Relaxed structures: Rb2CdSbH

In Rb2CdSbH, one Cd atom in 6 was replaced by Al or In. All runs used one cell of 30 atoms, in which the atoms and the lattice relaxed.

Rb2CdSbH (P21/m), relaxed in HSE06:
{"group": "P2_1/m", "cell": {"a": 7.599, "b": 4.77, "c": 10.317, "beta": 109.38}, "sites": [["Cd", "2e", 0.4456, 0.25, 0.2414], ["H", "2e", 0.1858, 0.25, 0.1676], ["Rb", "2e", 0.1885, 0.75, 0.4059], ["Rb", "2e", 0.2196, 0.75, 0.9521], ["Sb", "2e", 0.3512, 0.25, 0.7112]]}

Al substituting for Cd in Rb2CdSbH (P21/m), 1 in 6, spin-polarized, relaxed in HSE06:
30
Lattice="7.5155 -4.7184 -0.1292 -3.9546 -0.0009 -9.9547 7.509 9.4265 -0.1252" pbc="T T T"
Rb 1.746 5.904 -9.605
Rb 9.196 5.9 -9.612
Rb 1.699 1.154 -9.524
H 4.366 1.187 -8.594
H 4.346 -3.559 -8.524
H 4.331 5.893 -8.463
Cd 6.055 1.173 -7.84
Cd -1.472 1.172 -7.657
Cd 6.023 5.897 -7.714
Sb 7.451 -1.183 -7.399
Sb 7.418 3.533 -7.268
Sb -0.109 -1.179 -7.05
Rb 11.075 3.553 -6.113
Rb 3.572 3.521 -6.004
Rb 3.663 -1.192 -5.948
Rb 7.535 1.162 -4.379
Rb 0.078 1.193 -4.212
Rb 7.554 5.893 -4.202
Sb 3.626 5.893 -2.974
Sb 11.284 6.002 -3.033
Sb 3.763 1.052 -2.92
Cd 12.574 3.543 -2.619
Al 5.233 -1.185 -2.512
Cd 5.028 3.518 -2.475
H 6.742 3.609 -1.772
H 6.765 8.174 -1.769
H 6.026 -1.189 -1.03
Rb 9.21 -1.194 -0.73
Rb 9.351 3.544 -0.669
Rb 1.919 -1.183 -0.529

Al substituting for Cd in Rb2CdSbH (P21/m), 1 in 6, spin-polarized, relaxed in PBEsol (doubtful: it relaxed to a cell whose proportions differ from the given one's by over 8%):
30
Lattice="7.4144 -4.6622 -0.0786 -3.9647 -0.0008 -9.7279 7.4108 9.3187 -0.076" pbc="T T T"
Rb 1.661 5.836 -9.375
Rb 1.623 1.16 -9.297
Rb 9.025 5.815 -9.34
H 4.236 1.18 -8.313
H 4.222 -3.524 -8.243
H 4.205 5.831 -8.196
Cd 5.92 1.163 -7.589
Cd -1.498 1.158 -7.461
Cd 5.893 5.831 -7.476
Sb 7.316 -1.164 -7.138
Sb 7.29 3.495 -7.032
Sb -0.126 -1.17 -6.879
Rb 3.499 3.478 -5.855
Rb 10.909 3.519 -5.923
Rb 3.588 -1.18 -5.824
Rb 7.404 1.183 -4.191
Rb 0.048 1.151 -4.079
Rb 7.411 5.823 -4.026
Sb 3.545 5.828 -2.887
Sb 11.093 5.926 -2.899
Sb 3.67 1.049 -2.831
Cd 12.394 3.502 -2.492
Al 5.148 -1.17 -2.438
Cd 4.942 3.481 -2.392
H 6.65 3.56 -1.713
H 6.68 8.088 -1.717
H 5.985 -1.173 -0.963
Rb 9.072 -1.179 -0.627
Rb 9.223 3.509 -0.571
Rb 1.88 -1.17 -0.471

Al substituting for Cd in Rb2CdSbH (P21/m), 1 in 6, spin-polarized, relaxed in r2SCAN:
30
Lattice="7.5016 -4.7115 -0.081 -4.01 -0.0014 -9.8697 7.4962 9.4143 -0.0768" pbc="T T T"
Rb 1.691 5.899 -9.516
Rb 9.136 5.874 -9.475
Rb 1.652 1.17 -9.434
H 4.295 -3.559 -8.361
H 4.306 1.186 -8.429
H 4.278 5.892 -8.312
Cd 6.005 1.172 -7.705
Cd -1.498 1.169 -7.569
Cd 5.977 5.891 -7.582
Sb 7.405 -1.177 -7.269
Sb 7.37 3.529 -7.143
Sb -0.133 -1.182 -6.977
Rb 11.036 3.555 -6.005
Rb 3.632 -1.192 -5.912
Rb 3.543 3.511 -5.941
Rb 7.484 1.183 -4.259
Rb 0.048 1.171 -4.141
Rb 7.497 5.881 -4.081
Sb 3.718 1.052 -2.865
Sb 3.593 5.887 -2.922
Sb 11.228 5.992 -2.936
Al 5.194 -1.184 -2.467
Cd 12.525 3.541 -2.526
Cd 4.988 3.512 -2.426
H 6.708 3.594 -1.738
H 6.733 8.173 -1.732
H 6.013 -1.188 -0.998
Rb 9.173 -1.196 -0.641
Rb 9.323 3.549 -0.58
Rb 1.895 -1.182 -0.473

In substituting for Cd in Rb2CdSbH (P21/m), 1 in 6, spin-polarized, relaxed in HSE06:
30
Lattice="7.5352 -4.7576 -0.1239 -3.9727 -0.0015 -9.9533 7.5302 9.5073 -0.1196" pbc="T T T"
Rb 1.725 5.949 -9.589
Rb 9.216 5.931 -9.593
Rb 1.685 1.189 -9.498
H 4.336 -3.608 -8.479
H 4.351 1.222 -8.533
H 4.325 5.936 -8.449
Cd 6.051 1.188 -7.803
Cd 6.028 5.944 -7.719
Cd -1.492 1.178 -7.642
Sb 7.429 -1.191 -7.366
Sb 7.419 3.567 -7.274
Sb -0.131 -1.197 -7.075
Rb 11.102 3.574 -6.121
Rb 3.641 -1.208 -5.952
Rb 3.563 3.568 -6.005
Rb 7.586 1.232 -4.382
Rb 0.092 1.145 -4.233
Rb 7.549 5.937 -4.212
Sb 3.631 5.947 -2.968
Sb 11.265 5.963 -3.034
Sb 3.724 1.153 -2.927
In 5.343 -1.194 -2.587
Cd 12.607 3.544 -2.614
Cd 5.035 3.581 -2.472
H 6.752 3.654 -1.782
H 6.793 8.231 -1.807
H 6.228 -1.194 -0.928
Rb 9.236 -1.186 -0.697
Rb 9.367 3.558 -0.657
Rb 1.934 -1.191 -0.553

In substituting for Cd in Rb2CdSbH (P21/m), 1 in 6, spin-polarized, relaxed in PBEsol (doubtful: it relaxed to a cell whose proportions differ from the given one's by over 8%):
30
Lattice="7.4335 -4.7003 -0.0687 -3.9875 -0.0001 -9.7154 7.4315 9.3975 -0.0677" pbc="T T T"
Rb 1.604 1.193 -9.262
Rb 1.636 5.88 -9.344
Rb 9.041 5.85 -9.312
H 4.209 -3.566 -8.188
H 4.219 1.214 -8.246
H 4.194 5.871 -8.167
Cd 5.911 1.178 -7.537
Cd 5.893 5.878 -7.468
Cd -1.522 1.165 -7.434
Sb 7.29 -1.171 -7.084
Sb 7.287 3.529 -7.027
Sb -0.154 -1.186 -6.894
Rb 10.928 3.538 -5.918
Rb 3.562 -1.194 -5.813
Rb 3.486 3.527 -5.849
Rb 7.447 1.255 -4.177
Rb 0.058 1.1 -4.089
Rb 7.407 5.866 -4.026
Sb 3.549 5.881 -2.874
Sb 11.074 5.888 -2.893
Sb 3.634 1.148 -2.836
In 5.259 -1.18 -2.513
Cd 12.424 3.505 -2.474
Cd 4.95 3.542 -2.386
H 6.664 3.607 -1.728
H 6.705 8.145 -1.747
H 6.172 -1.181 -0.863
Rb 9.104 -1.17 -0.587
Rb 9.236 3.521 -0.552
Rb 1.897 -1.177 -0.493

In substituting for Cd in Rb2CdSbH (P21/m), 1 in 6, spin-polarized, relaxed in r2SCAN:
30
Lattice="7.5204 -4.751 -0.072 -4.0314 -0.0006 -9.8614 7.5163 9.4957 -0.0694" pbc="T T T"
Rb 1.667 5.945 -9.491
Rb 9.153 5.906 -9.452
Rb 1.635 1.205 -9.406
H 4.291 1.219 -8.364
H 4.289 -3.602 -8.321
H 4.274 5.934 -8.3
Cd 6 1.187 -7.657
Cd -1.518 1.178 -7.55
Cd 5.98 5.939 -7.582
Sb 7.383 -1.184 -7.22
Sb 7.368 3.564 -7.139
Sb -0.158 -1.198 -6.996
Rb 11.057 3.574 -6.004
Rb 3.608 -1.207 -5.903
Rb 3.532 3.561 -5.937
Rb 0.055 1.122 -4.153
Rb 7.529 1.258 -4.249
Rb 7.489 5.926 -4.086
Sb 3.677 1.155 -2.868
Sb 3.594 5.941 -2.912
Sb 11.203 5.953 -2.929
In 5.306 -1.193 -2.545
Cd 12.55 3.544 -2.509
Cd 4.991 3.575 -2.418
H 6.752 8.236 -1.758
H 6.715 3.636 -1.744
H 6.213 -1.195 -0.893
Rb 9.201 -1.188 -0.6
Rb 9.333 3.559 -0.559
Rb 1.909 -1.191 -0.495
